LaY3O4F4 (I4mm)

LaY3O4F4 was built from YOF (P4/nmm) by replacing 25% of the Y by La in an ordered pattern.

How was it computed?
The geometry is from r2SCAN (our DFT code, 500 eV cutoff) under symmetry constraints. Single-point runs followed with the hybrid HSE06 (VASP). Values from PBEsol (our DFT code) follow a separate relaxation.

Computing times, on virtual CPUs of a shared AMD EPYC server
Method | k-points | One run
r2SCAN (our DFT code) | 5×5×5 | 38 s on 1 CPU
PBEsol (our DFT code) | 5×5×5 | 22 s on 1 CPU
SCAN+rVV10 (VASP) | 5×5×5 | not given
HSE06 (VASP) | 3×3×3 | not given
HSE06+BSE (VASP) | 4×4×4 | not given
One run is the wall time to compute the 12-atom cell from scratch, at fixed geometry with those k-points, plus any analysis of its bands, orbitals and charges, which differs between methods. The time of a method with +BSE in its name includes its semilocal bands and screening, but not the run whose gap it borrows.

Where are the atoms?
data_LaY3O4F4
_symmetry_space_group_name_H-M 'I4mm'
_symmetry_Int_Tables_number 107
_cell_length_a 5.511
_cell_length_b 5.511
_cell_length_c 11.09
_cell_angle_alpha 90
_cell_angle_beta 90
_cell_angle_gamma 90
loop_
_atom_site_label
_atom_site_fract_x
_atom_site_fract_y
_atom_site_fract_z
O1 0.2451 0.2451 0.2466
F1 0.2594 0.2594 0.0029
La1 0 0 0.8614
Y1 0 0 0.352
Y2 0 0.5 0.1444

La has 4 F at 2.56 and 4 O at 2.36 Å; Y has 4 F at 2.50 to 2.51 and 4 O at 2.24 to 2.25 Å.

What is known of its stability?
At 0 K, r2SCAN finds it unstable, with imaginary vibration at the zone centre (down to 33i cm⁻¹).

What does the calculation predict?
Property | r2SCAN | HSE06 | PBEsol
Band gap (eV) | 5.13 | 6.31 | 4.69
Formation energy (eV/atom) | −4.175 | n/a | −3.903
Volume per atom (Å³) | 14.04 | n/a | 13.77
Mean static permittivity | 14.2 | n/a | 15.3
Bulk modulus (GPa) | n/a | n/a | 128
Harmonic-mean electron mass (m_e) | 1.571 | n/a | 1.569

In r2SCAN the gap is indirect; the valence edge is mainly O p; the conduction edge is mainly Y d and La d.